Relaxed structures: ZrRh3B

In ZrRh3B, every Rh atom was replaced by Co, Ni, Pd or Pt. Each began in the structure of ZrRh3B, and the atoms and the lattice relaxed within its symmetry.

ZrRh3B (Pm-3m), relaxed in GAM (VASP):
{"group": "Pm-3m", "cell": {"a": 4.121}, "sites": [["B", "1b", 0.5, 0.5, 0.5], ["Rh", "3c", 0, 0.5, 0.5], ["Zr", "1a", 0, 0, 0]]}

ZrRh3B (Pm-3m), relaxed in LDA (VASP):
{"group": "Pm-3m", "cell": {"a": 4.068}, "sites": [["B", "1b", 0.5, 0.5, 0.5], ["Rh", "3c", 0, 0.5, 0.5], ["Zr", "1a", 0, 0, 0]]}

ZrRh3B (Pm-3m), relaxed in rSCAN (GPAW):
{"group": "Pm-3m", "cell": {"a": 4.119}, "sites": [["B", "1b", 0.5, 0.5, 0.5], ["Rh", "3c", 0, 0.5, 0.5], ["Zr", "1a", 0, 0, 0]]}

ZrRh3B (Pm-3m), relaxed in HSE06 (our DFT code):
{"group": "Pm-3m", "cell": {"a": 4.091}, "sites": [["B", "1b", 0.5, 0.5, 0.5], ["Rh", "3c", 0, 0.5, 0.5], ["Zr", "1a", 0, 0, 0]]}

ZrRh3B (Pm-3m), relaxed in HSE12s (our DFT code):
{"group": "Pm-3m", "cell": {"a": 4.08}, "sites": [["B", "1b", 0.5, 0.5, 0.5], ["Rh", "3c", 0, 0.5, 0.5], ["Zr", "1a", 0, 0, 0]]}

ZrRh3B (Pm-3m), relaxed in optB88-vdW (CP2K):
{"group": "Pm-3m", "cell": {"a": 4.148}, "sites": [["B", "1b", 0.5, 0.5, 0.5], ["Rh", "3c", 0, 0.5, 0.5], ["Zr", "1a", 0, 0, 0]]}

ZrCo3B (Pm-3m), relaxed in PBEsol (our DFT code):
{"group": "Pm-3m", "cell": {"a": 3.825}, "sites": [["B", "1b", 0.5, 0.5, 0.5], ["Co", "3c", 0, 0.5, 0.5], ["Zr", "1a", 0, 0, 0]]}

ZrCo3B (Pm-3m), relaxed in GAM (VASP):
{"group": "Pm-3m", "cell": {"a": 3.85}, "sites": [["B", "1b", 0.5, 0.5, 0.5], ["Co", "3c", 0, 0.5, 0.5], ["Zr", "1a", 0, 0, 0]]}

ZrCo3B (Pm-3m), relaxed in LDA (VASP):
{"group": "Pm-3m", "cell": {"a": 3.794}, "sites": [["B", "1b", 0.5, 0.5, 0.5], ["Co", "3c", 0, 0.5, 0.5], ["Zr", "1a", 0, 0, 0]]}

ZrCo3B (Pm-3m), relaxed in HSE06 (our DFT code):
{"group": "Pm-3m", "cell": {"a": 3.814}, "sites": [["B", "1b", 0.5, 0.5, 0.5], ["Co", "3c", 0, 0.5, 0.5], ["Zr", "1a", 0, 0, 0]]}

ZrCo3B (Pm-3m), relaxed in HSE12s (our DFT code):
{"group": "Pm-3m", "cell": {"a": 3.796}, "sites": [["B", "1b", 0.5, 0.5, 0.5], ["Co", "3c", 0, 0.5, 0.5], ["Zr", "1a", 0, 0, 0]]}

ZrNi3B (Pm-3m), unstable to distortion according to a learned potential, relaxed in PBEsol (our DFT code):
{"group": "Pm-3m", "cell": {"a": 3.892}, "sites": [["B", "1b", 0.5, 0.5, 0.5], ["Ni", "3c", 0, 0.5, 0.5], ["Zr", "1a", 0, 0, 0]]}

ZrNi3B (Pm-3m), unstable to distortion according to a learned potential, relaxed in GAM (VASP):
{"group": "Pm-3m", "cell": {"a": 3.918}, "sites": [["B", "1b", 0.5, 0.5, 0.5], ["Ni", "3c", 0, 0.5, 0.5], ["Zr", "1a", 0, 0, 0]]}

ZrNi3B (Pm-3m), unstable to distortion according to a learned potential, relaxed in LDA (VASP):
{"group": "Pm-3m", "cell": {"a": 3.86}, "sites": [["B", "1b", 0.5, 0.5, 0.5], ["Ni", "3c", 0, 0.5, 0.5], ["Zr", "1a", 0, 0, 0]]}

ZrNi3B (Pm-3m), unstable to distortion according to a learned potential, relaxed in rSCAN (GPAW):
{"group": "Pm-3m", "cell": {"a": 3.906}, "sites": [["B", "1b", 0.5, 0.5, 0.5], ["Ni", "3c", 0, 0.5, 0.5], ["Zr", "1a", 0, 0, 0]]}

ZrNi3B (Pm-3m), unstable to distortion according to a learned potential, relaxed in HSE06 (our DFT code):
{"group": "Pm-3m", "cell": {"a": 3.901}, "sites": [["B", "1b", 0.5, 0.5, 0.5], ["Ni", "3c", 0, 0.5, 0.5], ["Zr", "1a", 0, 0, 0]]}

ZrPd3B (Pm-3m), unstable to distortion according to a learned potential, relaxed in PBEsol (our DFT code):
{"group": "Pm-3m", "cell": {"a": 4.193}, "sites": [["B", "1b", 0.5, 0.5, 0.5], ["Pd", "3c", 0, 0.5, 0.5], ["Zr", "1a", 0, 0, 0]]}

ZrPd3B (Pm-3m), unstable to distortion according to a learned potential, relaxed in GAM (VASP):
{"group": "Pm-3m", "cell": {"a": 4.236}, "sites": [["B", "1b", 0.5, 0.5, 0.5], ["Pd", "3c", 0, 0.5, 0.5], ["Zr", "1a", 0, 0, 0]]}

ZrPd3B (Pm-3m), unstable to distortion according to a learned potential, relaxed in LDA (VASP):
{"group": "Pm-3m", "cell": {"a": 4.166}, "sites": [["B", "1b", 0.5, 0.5, 0.5], ["Pd", "3c", 0, 0.5, 0.5], ["Zr", "1a", 0, 0, 0]]}

ZrPd3B (Pm-3m), unstable to distortion according to a learned potential, relaxed in rSCAN (GPAW):
{"group": "Pm-3m", "cell": {"a": 4.224}, "sites": [["B", "1b", 0.5, 0.5, 0.5], ["Pd", "3c", 0, 0.5, 0.5], ["Zr", "1a", 0, 0, 0]]}

ZrPd3B (Pm-3m), unstable to distortion according to a learned potential, relaxed in HSE06 (our DFT code):
{"group": "Pm-3m", "cell": {"a": 4.212}, "sites": [["B", "1b", 0.5, 0.5, 0.5], ["Pd", "3c", 0, 0.5, 0.5], ["Zr", "1a", 0, 0, 0]]}

ZrPt3B (Pm-3m), unstable to distortion according to a learned potential, relaxed in PBEsol (our DFT code):
{"group": "Pm-3m", "cell": {"a": 4.232}, "sites": [["B", "1b", 0.5, 0.5, 0.5], ["Pt", "3c", 0, 0.5, 0.5], ["Zr", "1a", 0, 0, 0]]}

ZrPt3B (Pm-3m), unstable to distortion according to a learned potential, relaxed in GAM (VASP):
{"group": "Pm-3m", "cell": {"a": 4.254}, "sites": [["B", "1b", 0.5, 0.5, 0.5], ["Pt", "3c", 0, 0.5, 0.5], ["Zr", "1a", 0, 0, 0]]}

ZrPt3B (Pm-3m), unstable to distortion according to a learned potential, relaxed in LDA (VASP):
{"group": "Pm-3m", "cell": {"a": 4.213}, "sites": [["B", "1b", 0.5, 0.5, 0.5], ["Pt", "3c", 0, 0.5, 0.5], ["Zr", "1a", 0, 0, 0]]}

ZrPt3B (Pm-3m), unstable to distortion according to a learned potential, relaxed in rSCAN (GPAW):
{"group": "Pm-3m", "cell": {"a": 4.257}, "sites": [["B", "1b", 0.5, 0.5, 0.5], ["Pt", "3c", 0, 0.5, 0.5], ["Zr", "1a", 0, 0, 0]]}

ZrPt3B (Pm-3m), unstable to distortion according to a learned potential, relaxed in HSE06 (our DFT code):
{"group": "Pm-3m", "cell": {"a": 4.244}, "sites": [["B", "1b", 0.5, 0.5, 0.5], ["Pt", "3c", 0, 0.5, 0.5], ["Zr", "1a", 0, 0, 0]]}

ZrPt3B (Pm-3m), unstable to distortion according to a learned potential, relaxed in optB88-vdW (CP2K):
{"group": "Pm-3m", "cell": {"a": 4.289}, "sites": [["B", "1b", 0.5, 0.5, 0.5], ["Pt", "3c", 0, 0.5, 0.5], ["Zr", "1a", 0, 0, 0]]}

ZrCo3B (Pm-3m), held on the lattice of ZrRh3B, spin-polarized, relaxed in r2SCAN (our DFT code):
{"group": "Pm-3m", "cell": {"a": 4.11}, "sites": [["B", "1b", 0.5, 0.5, 0.5], ["Co", "3c", 0, 0.5, 0.5], ["Zr", "1a", 0, 0, 0]]}

ZrCo3B (Pm-3m), held on the lattice of ZrRh3B, spin-polarized, relaxed in PBEsol (our DFT code):
{"group": "Pm-3m", "cell": {"a": 4.089}, "sites": [["B", "1b", 0.5, 0.5, 0.5], ["Co", "3c", 0, 0.5, 0.5], ["Zr", "1a", 0, 0, 0]]}

ZrCo3B (Pm-3m), held on the lattice of ZrRh3B, spin-polarized, relaxed in GAM (VASP):
{"group": "Pm-3m", "cell": {"a": 4.122}, "sites": [["B", "1b", 0.5, 0.5, 0.5], ["Co", "3c", 0, 0.5, 0.5], ["Zr", "1a", 0, 0, 0]]}

ZrCo3B (Pm-3m), held on the lattice of ZrRh3B, spin-polarized, relaxed in LDA (VASP):
{"group": "Pm-3m", "cell": {"a": 4.068}, "sites": [["B", "1b", 0.5, 0.5, 0.5], ["Co", "3c", 0, 0.5, 0.5], ["Zr", "1a", 0, 0, 0]]}

ZrCo3B (Pm-3m), held on the lattice of ZrRh3B, spin-polarized, relaxed in HSE06 (our DFT code):
{"group": "Pm-3m", "cell": {"a": 4.091}, "sites": [["B", "1b", 0.5, 0.5, 0.5], ["Co", "3c", 0, 0.5, 0.5], ["Zr", "1a", 0, 0, 0]]}

ZrCo3B (Pm-3m), held on the lattice of ZrRh3B, spin-polarized, relaxed in HSE12s (our DFT code) (doubtful):
{"group": "Pm-3m", "cell": {"a": 4.08}, "sites": [["B", "1b", 0.5, 0.5, 0.5], ["Co", "3c", 0, 0.5, 0.5], ["Zr", "1a", 0, 0, 0]]}
